Relaxed structures: Si3Ge2Sn

Films of Si3Ge2Sn with (11-20) faces were cut to different thicknesses. Hydrogen caps every broken bond. The in-plane lattice was held at the bulk's, and all atoms relaxed.

Si3Ge2Sn (P3m1), relaxed in PBEsol (GPAW):
{"group": "P3m1", "cell": {"a": 4.033, "c": 9.895}, "sites": [["Ge", "1b", "1/3", "2/3", 0.9201], ["Ge", "1c", "2/3", "1/3", 0.8378], ["Si", "1a", 0, 0, 0.2351], ["Si", "1b", "1/3", "2/3", 0.1638], ["Si", "1c", "2/3", "1/3", 0.5957], ["Sn", "1a", 0, 0, 0.4975]]}

The (11-20) surface of Si3Ge2Sn (P3m1), 4.0 Å film, hydrogen-capped, relaxed in PBEsol (GPAW):
24
Lattice="9.8947 0 0 0 6.9848 0 0 0 17.8092" pbc="T T F"
H 4.432 2.518 6.489
H 1.047 5.179 6.615
H 4.506 6.614 6.639
H 1.293 1.939 6.714
H 8.059 4.05 6.715
H 7.788 0.539 6.758
Si 4.015 5.834 7.832
Sn 4.94 3.445 7.852
Ge 1.631 5.864 7.893
Ge 0.791 1.169 7.978
Si 8.292 1.202 8.016
Si 7.519 3.426 7.979
Ge 0.791 4.661 9.831
Si 8.292 4.694 9.793
Si 7.519 6.918 9.831
Ge 1.631 2.372 9.916
Si 4.015 2.341 9.977
Sn 4.94 6.937 9.957
H 8.059 0.557 11.094
H 7.788 4.031 11.052
H 1.293 5.432 11.095
H 1.047 1.687 11.194
H 4.506 3.122 11.17
H 4.432 6.011 11.32

The (11-20) surface of Si3Ge2Sn (P3m1), 6.0 Å film, hydrogen-capped, relaxed in PBEsol (GPAW):
30
Lattice="9.8947 0 0 0 6.9848 0 0 0 19.8235" pbc="T T F"
H 4.538 2.528 6.421
H 4.436 6.652 6.596
H 1.255 1.892 6.672
H 1 5.12 6.673
H 7.734 0.573 6.791
H 8.153 4.062 6.795
Sn 4.984 3.474 7.795
Si 3.997 5.835 7.786
Ge 1.611 5.84 7.921
Ge 0.772 1.151 7.963
Si 7.558 3.452 8.042
Si 8.274 1.196 8.056
Ge 1.639 2.34 9.912
Si 4.035 2.371 9.912
Ge 0.815 4.66 9.912
Si 8.294 4.685 9.912
Si 7.514 6.944 9.912
Sn 4.915 6.95 9.912
Si 8.274 1.196 11.767
Si 7.558 3.452 11.782
Ge 0.772 1.151 11.86
Ge 1.611 5.84 11.902
Sn 4.984 3.474 12.029
Si 3.997 5.835 12.037
H 7.734 0.573 13.033
H 8.153 4.062 13.029
H 1.255 1.892 13.152
H 1 5.12 13.15
H 4.436 6.652 13.228
H 4.538 2.528 13.403

The (11-20) surface of Si3Ge2Sn (P3m1), 8.1 Å film, hydrogen-capped, relaxed in PBEsol (GPAW):
36
Lattice="9.8947 0 0 0 6.9848 0 0 0 21.8378" pbc="T T F"
H 4.593 2.537 6.361
H 4.4 6.659 6.553
H 1.246 1.89 6.677
H 0.991 5.11 6.677
H 7.689 0.565 6.848
H 8.195 4.065 6.845
Sn 4.994 3.483 7.75
Si 3.995 5.836 7.752
Ge 1.605 5.832 7.924
Ge 0.761 1.141 7.963
Si 8.269 1.197 8.093
Si 7.562 3.458 8.076
Si 4.025 2.362 9.848
Ge 1.631 2.331 9.911
Ge 0.81 4.657 9.925
Sn 4.937 6.961 9.868
Si 8.284 4.675 9.965
Si 7.536 6.959 9.969
Ge 0.81 1.164 11.912
Si 8.284 1.183 11.872
Si 7.536 3.466 11.869
Ge 1.631 5.824 11.927
Sn 4.937 3.468 11.97
Si 4.025 5.854 11.989
Si 8.269 4.689 13.745
Si 7.562 6.95 13.762
Ge 1.605 2.34 13.914
Ge 0.761 4.633 13.875
Si 3.995 2.343 14.085
Sn 4.994 6.976 14.088
H 8.195 0.572 14.993
H 7.689 4.058 14.99
H 0.991 1.618 15.161
H 1.246 5.383 15.161
H 4.4 3.166 15.284
H 4.593 6.03 15.477
